Relaxed structures: Hf2CN

Films of Hf2CN with (110) faces were cut to different thicknesses. Each has the bulk's composition, and bare surfaces. Indices refer to the conventional cell of the ordered crystal (P4/nmm). On the cubic axes of the simpler crystal in which C and N aren't told apart, (110) is of the type {100}. The in-plane lattice was held at the bulk's, and all atoms relaxed.

The (110) surface of Hf2CN (P4/nmm), 4.6 Å film, relaxed in r2SCAN:
16
Lattice="9.2104 0 0 0 4.5773 0 0 0 15.275" pbc="T T F"
C 5.791 1.144 6.445
C 3.419 3.433 6.445
N 1.113 1.144 6.558
Hf 3.484 1.144 6.561
Hf 8.015 1.144 6.585
Hf 1.195 3.433 6.585
Hf 5.727 3.433 6.561
N 8.097 3.433 6.558
Hf 1.195 1.144 8.69
Hf 5.727 1.144 8.714
N 8.097 1.144 8.717
N 1.113 3.433 8.717
Hf 3.484 3.433 8.714
Hf 8.015 3.433 8.69
C 3.419 1.144 8.83
C 5.791 3.433 8.83

The (110) surface of Hf2CN (P4/nmm), 4.6 Å film, relaxed in PBEsol:
16
Lattice="9.1506 0 0 0 4.5501 0 0 0 15.275" pbc="T T F"
N 1.113 1.138 6.537
C 5.748 1.138 6.458
C 3.403 3.413 6.458
N 8.037 3.413 6.537
Hf 3.451 1.138 6.569
Hf 7.973 1.138 6.597
Hf 1.177 3.413 6.597
Hf 5.7 3.413 6.569
Hf 1.177 1.138 8.678
Hf 5.7 1.138 8.706
N 8.037 1.138 8.738
N 1.113 3.413 8.738
Hf 3.451 3.413 8.706
Hf 7.973 3.413 8.678
C 3.403 1.138 8.817
C 5.748 3.413 8.817

The (110) surface of Hf2CN (P4/nmm), 6.8 Å film, relaxed in r2SCAN:
24
Lattice="9.2104 0 0 0 4.5773 0 0 0 17.5501" pbc="T T F"
C 5.801 1.144 6.403
C 3.41 3.433 6.403
N 1.096 1.144 6.513
N 8.114 3.433 6.513
Hf 3.468 1.144 6.558
Hf 8.022 1.144 6.623
Hf 1.189 3.433 6.623
Hf 5.742 3.433 6.558
Hf 1.232 1.144 8.775
C 3.439 1.144 8.775
Hf 5.711 1.144 8.775
N 8.087 1.144 8.775
N 1.124 3.433 8.775
Hf 3.5 3.433 8.775
C 5.771 3.433 8.775
Hf 7.978 3.433 8.775
Hf 8.022 1.144 10.927
Hf 1.189 3.433 10.927
N 1.096 1.144 11.037
Hf 3.468 1.144 10.992
Hf 5.742 3.433 10.992
N 8.114 3.433 11.037
C 5.801 1.144 11.147
C 3.41 3.433 11.147

The (110) surface of Hf2CN (P4/nmm), 6.8 Å film, relaxed in PBEsol:
24
Lattice="9.1506 0 0 0 4.5501 0 0 0 17.5501" pbc="T T F"
C 5.754 1.138 6.425
C 3.396 3.413 6.425
N 1.101 1.138 6.508
N 8.05 3.413 6.508
Hf 3.436 1.138 6.57
Hf 7.98 1.138 6.636
Hf 1.171 3.413 6.636
Hf 5.714 3.413 6.57
Hf 1.21 1.138 8.775
C 3.418 1.138 8.775
Hf 5.681 1.138 8.775
N 8.031 1.138 8.775
N 1.12 3.413 8.775
Hf 3.469 3.413 8.775
C 5.732 3.413 8.775
Hf 7.941 3.413 8.775
Hf 7.98 1.138 10.914
Hf 1.171 3.413 10.914
N 1.101 1.138 11.042
Hf 3.436 1.138 10.98
Hf 5.714 3.413 10.98
N 8.05 3.413 11.042
C 5.754 1.138 11.125
C 3.396 3.413 11.125

The (110) surface of Hf2CN (P4/nmm), 9.1 Å film, relaxed in r2SCAN:
32
Lattice="9.2104 0 0 0 4.5773 0 0 0 19.8251" pbc="T T F"
C 5.802 1.144 6.4
C 3.409 3.433 6.4
N 1.103 1.144 6.542
Hf 3.464 1.144 6.547
Hf 5.746 3.433 6.547
N 8.108 3.433 6.542
Hf 8.031 1.144 6.621
Hf 1.179 3.433 6.621
C 3.431 1.144 8.722
N 8.093 1.144 8.715
N 1.117 3.433 8.715
C 5.78 3.433 8.722
Hf 1.215 1.144 8.821
Hf 5.713 1.144 8.79
Hf 3.498 3.433 8.79
Hf 7.995 3.433 8.821
Hf 3.498 1.144 11.035
Hf 7.995 1.144 11.004
Hf 1.215 3.433 11.004
Hf 5.713 3.433 11.035
N 1.117 1.144 11.11
C 5.78 1.144 11.103
C 3.431 3.433 11.103
N 8.093 3.433 11.11
Hf 1.179 1.144 13.205
Hf 8.031 3.433 13.205
Hf 5.746 1.144 13.278
N 8.108 1.144 13.283
N 1.103 3.433 13.283
Hf 3.464 3.433 13.278
C 3.409 1.144 13.425
C 5.802 3.433 13.425

The (110) surface of Hf2CN (P4/nmm), 9.1 Å film, relaxed in PBEsol:
32
Lattice="9.1506 0 0 0 4.5501 0 0 0 19.8251" pbc="T T F"
C 5.756 1.138 6.424
C 3.395 3.413 6.424
N 1.106 1.138 6.547
N 8.045 3.413 6.547
Hf 3.434 1.138 6.567
Hf 7.985 1.138 6.638
Hf 1.165 3.413 6.638
Hf 5.717 3.413 6.567
C 3.411 1.138 8.736
N 8.032 1.138 8.725
N 1.118 3.413 8.725
C 5.74 3.413 8.736
Hf 1.194 1.138 8.828
Hf 5.684 1.138 8.793
Hf 3.467 3.413 8.793
Hf 7.956 3.413 8.828
Hf 3.467 1.138 11.032
Hf 7.956 1.138 10.997
Hf 1.194 3.413 10.997
Hf 5.684 3.413 11.032
N 1.118 1.138 11.101
C 5.74 1.138 11.089
C 3.411 3.413 11.089
N 8.032 3.413 11.101
Hf 1.165 1.138 13.187
Hf 7.985 3.413 13.187
Hf 5.717 1.138 13.259
N 8.045 1.138 13.278
N 1.106 3.413 13.278
Hf 3.434 3.413 13.259
C 3.395 1.138 13.401
C 5.756 3.413 13.401

The (110) surface of Hf2CN (P4/nmm), 11.4 Å film, relaxed in r2SCAN:
40
Lattice="9.2104 0 0 0 4.5773 0 0 0 22.1002" pbc="T T F"
C 5.803 1.144 6.396
C 3.408 3.433 6.396
N 1.095 1.144 6.533
Hf 3.463 1.144 6.529
Hf 5.748 3.433 6.529
N 8.116 3.433 6.533
Hf 8.043 1.144 6.617
Hf 1.167 3.433 6.617
C 3.432 1.144 8.711
C 5.778 3.433 8.711
Hf 1.218 1.144 8.797
Hf 5.714 1.144 8.781
N 8.097 1.144 8.757
N 1.113 3.433 8.757
Hf 3.497 3.433 8.781
Hf 7.992 3.433 8.797
N 1.095 1.144 11.05
Hf 3.492 1.144 11.05
C 5.786 1.144 11.05
Hf 8.001 1.144 11.05
Hf 1.209 3.433 11.05
C 3.424 3.433 11.05
Hf 5.718 3.433 11.05
N 8.115 3.433 11.05
Hf 1.218 1.144 13.304
Hf 5.714 1.144 13.319
N 8.097 1.144 13.343
N 1.113 3.433 13.343
Hf 3.497 3.433 13.319
Hf 7.992 3.433 13.304
C 3.432 1.144 13.389
C 5.778 3.433 13.389
Hf 8.043 1.144 15.483
Hf 1.167 3.433 15.483
N 1.095 1.144 15.567
Hf 3.463 1.144 15.571
Hf 5.748 3.433 15.571
N 8.116 3.433 15.567
C 5.803 1.144 15.704
C 3.408 3.433 15.704

The (110) surface of Hf2CN (P4/nmm), 11.4 Å film, relaxed in PBEsol:
40
Lattice="9.1506 0 0 0 4.5501 0 0 0 22.1002" pbc="T T F"
C 5.758 1.138 6.43
C 3.393 3.413 6.43
N 1.1 1.138 6.541
N 8.051 3.413 6.541
Hf 3.431 1.138 6.557
Hf 7.999 1.138 6.642
Hf 1.152 3.413 6.642
Hf 5.719 3.413 6.557
C 3.412 1.138 8.729
C 5.739 3.413 8.729
Hf 1.195 1.138 8.811
Hf 5.684 1.138 8.793
N 8.036 1.138 8.771
N 1.115 3.413 8.771
Hf 3.466 3.413 8.793
Hf 7.955 3.413 8.811
N 1.107 1.138 11.05
Hf 3.456 1.138 11.05
C 5.745 1.138 11.05
Hf 7.965 1.138 11.05
Hf 1.186 3.413 11.05
C 3.405 3.413 11.05
Hf 5.694 3.413 11.05
N 8.044 3.413 11.05
Hf 1.195 1.138 13.29
Hf 5.684 1.138 13.307
N 8.036 1.138 13.33
N 1.115 3.413 13.33
Hf 3.466 3.413 13.307
Hf 7.955 3.413 13.29
C 3.412 1.138 13.371
C 5.739 3.413 13.371
Hf 3.431 1.138 15.543
Hf 7.999 1.138 15.458
Hf 1.152 3.413 15.458
Hf 5.719 3.413 15.543
N 1.1 1.138 15.559
N 8.051 3.413 15.559
C 5.758 1.138 15.67
C 3.393 3.413 15.67
